Relaxed structures: ThCuPO

Films of ThCuPO with (100) faces were cut to different thicknesses. Each has the bulk's composition, and bare surfaces. The in-plane lattice was held at the bulk's, and all atoms relaxed.

ThCuPO (P4/nmm), relaxed in r2SCAN+D4:
{"group": "P4/nmm", "origin": 2, "cell": {"a": 3.882, "c": 8.268}, "sites": [["Cu", "2a", 0.25, 0.75, 0], ["O", "2b", 0.25, 0.75, 0.5], ["P", "2c", 0.25, 0.25, 0.1681], ["Th", "2c", 0.25, 0.25, 0.667]]}

The (100) surface of ThCuPO (P4/nmm), 3.9 Å film, relaxed in r2SCAN:
8
Lattice="3.8927 0 0 0 8.3034 0 0 0 14.9321" pbc="T T F"
P 1.946 7.237 6.235
Cu 0 0.104 6.544
O 0 3.689 6.593
Th 1.946 2.615 7.231
Th 0 5.688 7.701
O 1.946 4.614 8.339
Cu 1.946 8.2 8.388
P 0 1.067 8.697

The (100) surface of ThCuPO (P4/nmm), 3.9 Å film, relaxed in PBEsol:
8
Lattice="3.8642 0 0 0 8.1593 0 0 0 14.9321" pbc="T T F"
P 1.932 7.187 6.27
Cu 0 0.15 6.441
O 0 3.636 6.601
Th 1.932 2.541 7.208
Th 0 5.619 7.724
O 1.932 4.523 8.331
Cu 1.932 8.009 8.491
P 0 0.972 8.662

The (100) surface of ThCuPO (P4/nmm), 3.9 Å film, relaxed in r2SCAN+D4:
8
Lattice="3.8821 0 0 0 8.2684 0 0 0 14.9321" pbc="T T F"
P 1.941 7.218 6.236
Cu 0 0.114 6.525
O 0 3.678 6.59
Th 1.941 2.598 7.221
Th 0 5.671 7.711
O 1.941 4.591 8.342
Cu 1.941 8.154 8.407
P 0 1.05 8.696

The (100) surface of ThCuPO (P4/nmm), 5.8 Å film, relaxed in r2SCAN:
12
Lattice="3.8927 0 0 0 8.3034 0 0 0 16.8642" pbc="T T F"
O 0 3.827 6.287
P 1.946 7.042 6.46
Th 1.946 2.837 6.604
Cu 0 8.214 6.752
Cu 1.946 0.015 8.432
P 0 1.524 8.432
O 1.946 4.237 8.432
Th 0 5.71 8.432
Cu 0 8.214 10.112
Th 1.946 2.837 10.26
P 1.946 7.042 10.404
O 0 3.827 10.577

The (100) surface of ThCuPO (P4/nmm), 5.8 Å film, relaxed in PBEsol:
12
Lattice="3.8642 0 0 0 8.1593 0 0 0 16.8642" pbc="T T F"
O 0 3.802 6.357
P 1.932 6.917 6.455
Th 1.932 2.766 6.618
Cu 0 8.088 6.725
Cu 1.932 0.012 8.432
P 0 1.477 8.432
O 1.932 4.152 8.432
Th 0 5.581 8.432
Cu 0 8.088 10.14
Th 1.932 2.766 10.246
P 1.932 6.917 10.409
O 0 3.802 10.507

The (100) surface of ThCuPO (P4/nmm), 5.8 Å film, relaxed in r2SCAN+D4:
12
Lattice="3.8821 0 0 0 8.2684 0 0 0 16.8642" pbc="T T F"
O 0 3.823 6.299
P 1.941 7.011 6.456
Th 1.941 2.82 6.603
Cu 0 8.183 6.746
Cu 1.941 0.012 8.432
P 0 1.514 8.432
O 1.941 4.215 8.432
Th 0 5.678 8.432
Cu 0 8.183 10.118
Th 1.941 2.82 10.261
P 1.941 7.011 10.408
O 0 3.823 10.565

The (100) surface of ThCuPO (P4/nmm), 7.7 Å film, relaxed in r2SCAN:
16
Lattice="3.8927 0 0 0 8.3034 0 0 0 18.7964" pbc="T T F"
O 0 3.76 6.391
P 1.946 7.117 6.472
Th 1.946 2.644 6.716
Cu 0 8.223 6.825
Th 0 5.505 8.183
O 1.946 4.149 8.363
P 0 1.486 8.537
Cu 1.946 8.287 8.533
Cu 0 0.017 10.264
P 1.946 6.818 10.259
O 0 4.155 10.433
Th 1.946 2.798 10.614
Cu 1.946 0.081 11.971
Th 0 5.66 12.08
P 0 1.186 12.325
O 1.946 4.544 12.405

The (100) surface of ThCuPO (P4/nmm), 7.7 Å film, relaxed in PBEsol:
16
Lattice="3.8642 0 0 0 8.1593 0 0 0 18.7964" pbc="T T F"
O 0 3.72 6.414
P 1.932 7.01 6.482
Th 1.932 2.599 6.72
Cu 0 8.114 6.807
Th 0 5.426 8.218
O 1.932 4.072 8.383
Cu 1.932 0.011 8.538
P 0 1.47 8.55
P 1.932 6.69 10.246
Cu 0 8.149 10.258
O 0 4.088 10.413
Th 1.932 2.733 10.578
Cu 1.932 0.045 11.99
Th 0 5.56 12.076
P 0 1.149 12.314
O 1.932 4.44 12.382

The (100) surface of ThCuPO (P4/nmm), 7.7 Å film, relaxed in r2SCAN+D4:
16
Lattice="3.8821 0 0 0 8.2684 0 0 0 18.7964" pbc="T T F"
O 0 3.748 6.389
P 1.941 7.092 6.472
Th 1.941 2.629 6.711
Cu 0 8.196 6.828
Th 0 5.483 8.19
O 1.941 4.128 8.364
P 0 1.484 8.543
Cu 1.941 8.258 8.535
Cu 0 0.01 10.261
P 1.941 6.784 10.253
O 0 4.14 10.432
Th 1.941 2.785 10.606
Cu 1.941 0.073 11.968
Th 0 5.639 12.086
P 0 1.176 12.325
O 1.941 4.521 12.408
